Computed properties of Ba2AuO4 (I4/mmm)

This crystal was modelled from Ba2AgO4 (I4/mmm) by replacing Ag by Au.

Method
Structure relaxed by r2SCAN in our DFT code. Relaxed separately: PBEsol (our DFT code).

Computing times, on virtual CPUs of a shared AMD EPYC server
Method | k-points | One run
r2SCAN (our DFT code) | 10×10×10 | 56 s on 1 CPU
PBEsol (our DFT code) | 10×10×10 | 34 s on 1 CPU
r2SCAN+D4 (VASP) | 10×10×10 | not given
HSE06 (our DFT code) | 8×8×8 | 50 s on 6 CPUs
One run is the wall time to compute the 7-atom cell from scratch, at fixed geometry with those k-points, plus any analysis of its bands, orbitals and charges, which differs between methods.

The resistivity is only the part that phonons cause in a perfect, ordered crystal, by the Boltzmann equation with harmonic phonons and no thermal expansion. In tests, half of 74 compounds measured 1.1 to 2 times r2SCAN's value, or 1.2 to 2.1 times PBEsol's, in part from their defects. A quarter measured more, carbides often several times as much, and a few about a third less than was computed. Oxides are less sure: in IrO₂, both functionals give only about a quarter of a clean crystal's value. Spin-orbit coupling is left out, and can matter with Au: in tests with Ta, W, Re, Ir and Pt, leaving it out put the resistivity 4 to 36% low. The mean over directions is the inverse of the mean conductivity, and is near a polycrystal's value.

Structure
The crystal is tetragonal (I4/mmm). Its primitive cell in POSCAR format:
Ba2AuO4
1.0
0 -4.1952 0
-4.1952 0 0
2.0976 -2.0976 -6.5115
O Au Ba
4 1 2
Direct
0.5 0 0
0 0.5 0
0.1569 0.8431 0.6863
0.8431 0.1569 0.3137
0 0 0
0.3573 0.6427 0.2854
0.6427 0.3573 0.7146

Properties
Formation energy (eV/atom): r2SCAN gives −1.832, PBEsol gives −1.734
Volume per atom (Å³): r2SCAN gives 16.37, PBEsol gives 15.98
Resistivity from phonons at 300 K (mean over directions), in μΩ cm: PBEsol gives 43.2
Bulk modulus (GPa): PBEsol gives 110

It has no band gap in r2SCAN, and the states at the Fermi level are mainly O p and Au d. It has none in HSE06 either. r2SCAN+SOC in our DFT code has no result, as its electronic state failed the program's own checks.

Stability
At 0 K, r2SCAN finds no imaginary vibration in a supercell of 189 atoms, though the machine-learned potential SevenNet-l3i5 finds it unstable, with imaginary vibration in a supercell of 28 atoms (down to 202i cm⁻¹).